Tetragonal TaRu3Si2 from first principles

The starting structure is a calculated one from the Alexandria database (agm005773704).

How was it computed?
Our DFT code relaxed the cell in r2SCAN, with our DFT code's soft PAW datasets, plane waves to 500 eV, Gaussian smearing of 0.1 eV. A copy was also relaxed with PBEsol (our DFT code).

Computing times, on virtual CPUs of a shared AMD EPYC server
Method | k-points | One run
r2SCAN (our DFT code) | 12×12×4 | 40 s on 1 CPU
r2SCAN (VASP) | 12×12×4 | not given
PBEsol (our DFT code) | 12×12×4 | 26 s on 1 CPU
TPSS (VASP) | 12×12×4 | not given
v2-sregTM (VASP) | 12×12×4 | not given
HSE06 (our DFT code) | 10×10×3 | 67 s on 2 CPUs
HSEsol (our DFT code) | 10×10×3 | 44 s on 2 CPUs
One run is the wall time to compute the 6-atom cell from scratch, at fixed geometry with those k-points, plus any analysis of its bands, orbitals and charges, which differs between methods.

The plasma energy is the unscreened one, from the bands' slopes on the Fermi surface, which was sampled on a fine grid of its own, and not on the k-mesh. It is not the plasmon's energy, which is shifted by transitions between bands. Among metals that have been measured, Drude fits to optical data mostly come within 10% of such values for simple and noble metals. They are up to about 40% lower for transition metals and their compounds, and lower still for strongly correlated ones. The mean over directions is a root mean square, and can be far from the value in any one direction: here the values in the basal plane and along c differ by a factor of up to 2.3. Spin-orbit coupling can matter with Ta: in tests on metals with 5d elements, it lowered the plasma energy by 5% typically and 17% at most. The product ρλ of resistivity and mean free path follows from the Fermi surface alone, which was sampled on a fine grid of its own, and not on the k-mesh. It assumes one mean free path λ for all electrons, and gives neither ρ nor λ by itself. The smaller it is, the less resistivity a thin film's or wire's surfaces add. As a guide to real films it is rough: among metals that have been measured, fits to resistivity against thickness match it for some, and are larger for most, at times tenfold. The mean over directions is a harmonic one, and can be far from the value in any one direction: here the values in the basal plane and along c differ by a factor of up to 5.3. Spin-orbit coupling can matter with Ta: in tests on W and Pt, it raised ρλ by 10 to 25%.

Where are the atoms?
The crystal is tetragonal (P4/mmm). Its primitive cell in POSCAR format:
TaRu3Si2
1.0
2.9134 0 0
0 2.9134 0
0 0 9.4919
Si Ru Ta
2 3 1
Direct
0 0 0.3416
0 0 0.6584
0.5 0.5 0.5
0.5 0.5 0.1976
0.5 0.5 0.8024
0 0 0

What does the calculation predict?
Property | r2SCAN | PBEsol
Formation energy (eV/atom) | −0.585 | −0.606
Volume per atom (Å³) | 13.43 | 13.32
Drude plasma energy (mean over directions), in eV | 5.73 | 5.65
Resistivity times mean free path, ρλ (mean over directions), in 10⁻¹⁶ Ω m² | 9.3 | 9.3

It has no band gap in r2SCAN, and the states at the Fermi level are mainly Ru d and Ta d. It has none in HSE06 or HSEsol either.

What is known of its stability?
At 0 K, PBEsol finds an imaginary vibration in a supercell of 300 atoms, which may only come from too few k-points.